Relaxed structures: Ba3Fe2SnO9

In Ba3Fe2SnO9, one Fe atom in 4 was replaced by Al, Cr or Zn. All runs used one cell of 30 atoms, in which the atoms and the lattice relaxed.

Ba3Fe2SnO9 (P4/mmm), spin-polarized, relaxed in r2SCAN:
{"group": "P4/mmm", "cell": {"a": 4.024, "c": 11.947}, "sites": [["Ba", "1b", 0, 0, 0.5], ["Ba", "2g", 0, 0, 0.1776], ["Fe", "2h", 0.5, 0.5, 0.338], ["O", "1d", 0.5, 0.5, 0.5], ["O", "2f", 0, 0.5, 0], ["O", "2h", 0.5, 0.5, 0.1776], ["O", "4i", 0, 0.5, 0.3379], ["Sn", "1c", 0.5, 0.5, 0]]}

Ba3Fe2SnO9 (P4/mmm), spin-polarized, relaxed in PBEsol:
{"group": "P4/mmm", "cell": {"a": 3.995, "c": 11.828}, "sites": [["Ba", "1b", 0, 0, 0.5], ["Ba", "2g", 0, 0, 0.1798], ["Fe", "2h", 0.5, 0.5, 0.3393], ["O", "1d", 0.5, 0.5, 0.5], ["O", "2f", 0, 0.5, 0], ["O", "2h", 0.5, 0.5, 0.1798], ["O", "4i", 0, 0.5, 0.3387], ["Sn", "1c", 0.5, 0.5, 0]]}

Ba3Fe2SnO9 (P4/mmm), spin-polarized, relaxed in HSE06:
{"group": "P4/mmm", "cell": {"a": 4.02, "c": 11.958}, "sites": [["Ba", "1b", 0, 0, 0.5], ["Ba", "2g", 0, 0, 0.1765], ["Fe", "2h", 0.5, 0.5, 0.337], ["O", "1d", 0.5, 0.5, 0.5], ["O", "2f", 0, 0.5, 0], ["O", "2h", 0.5, 0.5, 0.1769], ["O", "4i", 0, 0.5, 0.3379], ["Sn", "1c", 0.5, 0.5, 0]]}

Al substituting for Fe in Ba3Fe2SnO9 (P4/mmm), 1 in 4, spin-polarized, relaxed in r2SCAN:
30
Lattice="-4.0165 4.0165 0 -4.0165 -4.0165 0 4.0165 0 11.8662" pbc="T T T"
Sn -2.008 -2.008 0.035
Sn -2.008 2.008 0.002
Ba -4.017 0 2.116
Ba 0 0 2.116
O -2.008 2.008 2.102
O -2.008 -2.008 2.162
O -4.097 -2.008 4.015
Al -2.008 -2.008 4.015
O -6.025 -0.08 4.015
O -2.008 0.08 4.015
O -3.936 2.008 4.015
Fe -2.008 2.008 4.008
O -2.008 -2.008 5.899
Ba -4.017 0 5.928
Ba 0 0 5.928
O -2.008 2.008 5.954
Fe -2.008 -2.008 7.824
Fe -2.008 2.008 7.85
O -0.068 -2.008 7.852
O -2.008 -0.068 7.852
O 2.008 0.068 7.852
O 0.068 2.008 7.852
O -2.008 -2.008 9.724
Ba -4.017 0 9.759
Ba 0 0 9.759
O -2.008 2.008 9.761
O -0.002 -2.008 11.863
O -2.008 -0.002 11.863
O 2.008 0.002 11.863
O 0.002 2.008 11.863

Al substituting for Fe in Ba3Fe2SnO9 (P4/mmm), 1 in 4, spin-polarized, relaxed in PBEsol:
30
Lattice="-3.9911 3.9911 0 -3.9911 -3.9911 0 3.9911 0 11.8031" pbc="T T T"
Sn -1.996 -1.996 0.031
Ba -3.991 0 2.112
Ba 0 0 2.112
O -1.996 1.996 2.089
O -1.996 -1.996 2.154
O -4.073 -1.996 4.005
Al -1.996 -1.996 4.004
O -5.987 -0.082 4.005
O -1.996 0.082 4.005
O -3.909 1.996 4.005
Fe -1.996 1.996 3.977
O -1.996 -1.996 5.882
Ba -3.991 0 5.913
Ba 0 0 5.913
O -1.996 1.996 5.967
Fe -1.996 -1.996 7.779
O -0.039 -1.996 7.81
O -1.996 -0.039 7.81
O 1.996 0.039 7.81
Fe -1.996 1.996 7.799
O 0.039 1.996 7.81
O -1.996 -1.996 9.657
Ba -3.991 0 9.683
Ba 0 0 9.683
O -1.996 1.996 9.68
Sn -1.996 -1.996 11.788
O -0.001 -1.996 11.793
O -1.996 -0.001 11.793
O 1.996 0.001 11.793
O 0.001 1.996 11.793

Al substituting for Fe in Ba3Fe2SnO9 (P4/mmm), 1 in 4, spin-polarized, relaxed in HSE06:
30
Lattice="-4.0103 4.0103 0 -4.0103 -4.0103 0 4.0103 0 11.8403" pbc="T T T"
Sn -2.005 -2.005 0.04
Sn -2.005 2.005 0.022
Ba -4.01 0 2.12
Ba 0 0 2.12
O -2.005 2.005 2.11
O -2.005 -2.005 2.154
O -4.094 -2.005 4
Al -2.005 -2.005 4.008
O -6.015 -0.084 4
O -2.005 0.084 4
O -3.927 2.005 4
Fe -2.005 2.005 4.008
O -2.005 -2.005 5.893
Ba -4.01 0 5.908
Ba 0 0 5.908
O -2.005 2.005 5.896
Fe -2.005 -2.005 7.809
O -0.082 -2.005 7.834
O -2.005 -0.082 7.834
O 2.005 0.082 7.834
O 0.082 2.005 7.834
Fe -2.005 2.005 7.852
O -2.005 -2.005 9.688
Ba -4.01 0 9.745
Ba 0 0 9.745
O -2.005 2.005 9.753
O -0.004 -2.005 11.833
O -2.005 -0.004 11.833
O 2.005 0.004 11.833
O 0.004 2.005 11.833

Cr substituting for Fe in Ba3Fe2SnO9 (P4/mmm), 1 in 4, spin-polarized, relaxed in r2SCAN (doubtful: the run may have ended in a false, metastable or unconverged electronic or spin state):
30
Lattice="-4.0315 4.0315 0 -4.0315 -4.0315 0 4.0315 0 11.9622" pbc="T T T"
O -4.032 -2.016 0.001
O -6.047 0 0.001
O -2.016 0 0.001
O -4.031 2.016 0.001
O -2.016 -2.016 2.093
Ba -4.031 0 2.104
Ba 0 0 2.104
O -2.016 2.016 2.116
O -3.913 -2.016 4.044
Cr -2.016 -2.016 3.973
O -2.016 -0.118 4.044
O -6.047 0.118 4.044
O -4.15 2.016 4.044
Fe -2.016 2.016 4.05
Ba -4.031 0 5.998
Ba 0 0 5.998
O -2.016 2.016 5.967
O -2.016 -2.016 6.105
Fe -2.016 -2.016 7.912
O 0.061 -2.016 7.929
O 2.016 -0.061 7.929
O -2.016 0.061 7.929
Fe -2.016 2.016 7.931
O -0.061 2.016 7.929
O -2.016 -2.016 9.816
Ba -4.031 0 9.83
Ba 0 0 9.83
O -2.016 2.016 9.85
Sn -2.016 2.016 11.936
Sn 2.016 2.016 11.96

Cr substituting for Fe in Ba3Fe2SnO9 (P4/mmm), 1 in 4, spin-polarized, relaxed in PBEsol (doubtful):
30
Lattice="-4.0025 4.0025 0 -4.0025 -4.0025 0 4.0025 0 11.807" pbc="T T T"
Sn -2.001 2.001 0.003
O -2.001 -2.001 2.113
Ba -4.002 0 2.104
Ba 0 0 2.104
O -2.001 2.001 2.106
O -3.893 -2.001 4.006
Cr -2.001 -2.001 4.042
O -2.001 -0.109 4.006
O -6.004 0.109 4.006
O -4.111 2.001 4.006
Fe -2.001 2.001 4.014
O -2.001 -2.001 5.918
Ba -4.002 0 5.926
Ba 0 0 5.926
O -2.001 2.001 5.91
Fe -2.001 -2.001 7.794
O -0.021 -2.001 7.8
O -2.001 -0.021 7.8
O 2.001 0.021 7.8
Fe -2.001 2.001 7.797
O 0.021 2.001 7.8
O -2.001 -2.001 9.662
Ba -4.002 0 9.684
Ba 0 0 9.684
O -2.001 2.001 9.693
O -0.001 -2.001 11.804
O -2.001 -0.001 11.804
O 2.001 0.001 11.804
Sn -2.001 2.001 11.798
O 0.001 2.001 11.804

Cr substituting for Fe in Ba3Fe2SnO9 (P4/mmm), 1 in 4, spin-polarized, relaxed in HSE06:
30
Lattice="-4.016 4.016 0 -4.016 -4.016 0 4.016 0 11.9813" pbc="T T T"
O -2.008 -2.008 2.073
Ba -4.016 0 2.122
Ba 0 0 2.122
O -2.008 2.008 2.072
Cr -2.008 -2.008 3.995
Fe -2.008 2.008 4.003
O -3.931 -2.008 4.058
O -2.008 -0.085 4.058
O -6.024 0.085 4.058
O -4.101 2.008 4.058
Ba -4.016 0 5.989
Ba 0 0 5.989
O -2.008 2.008 6.122
O -2.008 -2.008 6.169
Fe -2.008 -2.008 7.939
Fe -2.008 2.008 7.943
O 0.01 -2.008 7.962
O -2.008 0.01 7.962
O 2.008 -0.01 7.962
O -0.01 2.008 7.962
O -2.008 -2.008 9.802
O -2.008 2.008 9.816
Ba -4.016 0 9.868
Ba 0 0 9.868
O 0 -2.008 11.933
O -2.008 0 11.933
O 2.008 0 11.933
O 0 2.008 11.933
Sn -2.008 2.008 11.977
Sn 2.008 2.008 11.979

Zn substituting for Fe in Ba3Fe2SnO9 (P4/mmm), 1 in 4, spin-polarized, relaxed in r2SCAN:
30
Lattice="-4.0324 4.0324 0 -4.0324 -4.0324 0 4.0324 0 12.018" pbc="T T T"
Sn -2.016 -2.016 0.007
O -2.016 -2.016 2.045
Ba -4.032 0 2.132
Ba 0 0 2.132
O -2.016 2.016 2.118
Fe -2.016 2.016 3.925
Zn -2.016 -2.016 4.027
O -4.211 -2.016 4.07
O -6.049 -0.179 4.07
O -2.016 0.179 4.07
O -3.854 2.016 4.07
Ba -4.032 0 5.998
Ba 0 0 5.998
O -2.016 -2.016 6.145
O -2.016 2.016 6.225
Fe -2.016 -2.016 7.944
O -0.013 -2.016 7.995
O -2.016 -0.013 7.995
O 2.016 0.013 7.995
Fe -2.016 2.016 7.971
O 0.013 2.016 7.995
O -2.016 -2.016 9.837
Ba -4.032 0 9.882
Ba 0 0 9.882
O -2.016 2.016 9.88
Sn -2.016 -2.016 11.939
O -0.014 -2.016 11.99
O -2.016 -0.014 11.99
O 2.016 0.014 11.99
O 0.014 2.016 11.99

Zn substituting for Fe in Ba3Fe2SnO9 (P4/mmm), 1 in 4, spin-polarized, relaxed in PBEsol:
30
Lattice="-4.0104 4.0104 0 -4.0104 -4.0104 0 4.0104 0 11.9045" pbc="T T T"
Sn -2.005 -2.005 0.007
O -2.005 -2.005 2.047
Ba -4.01 0 2.13
Ba 0 0 2.13
O -2.005 2.005 2.11
Fe -2.005 2.005 3.921
O -4.18 -2.005 4.047
Zn -2.005 -2.005 4.011
O -6.016 -0.169 4.047
O -2.005 0.169 4.047
O -3.841 2.005 4.047
Ba -4.01 0 5.946
Ba 0 0 5.946
O -2.005 -2.005 6.078
O -2.005 2.005 6.124
Fe -2.005 -2.005 7.862
O -0.008 -2.005 7.909
O -2.005 -0.008 7.909
O 2.005 0.008 7.909
Fe -2.005 2.005 7.878
O 0.008 2.005 7.909
O -2.005 -2.005 9.729
Ba -4.01 0 9.773
Ba 0 0 9.773
O -2.005 2.005 9.761
Sn -2.005 -2.005 11.839
O -0.011 -2.005 11.871
O -2.005 -0.011 11.871
O 2.005 0.011 11.871
O 0.011 2.005 11.871
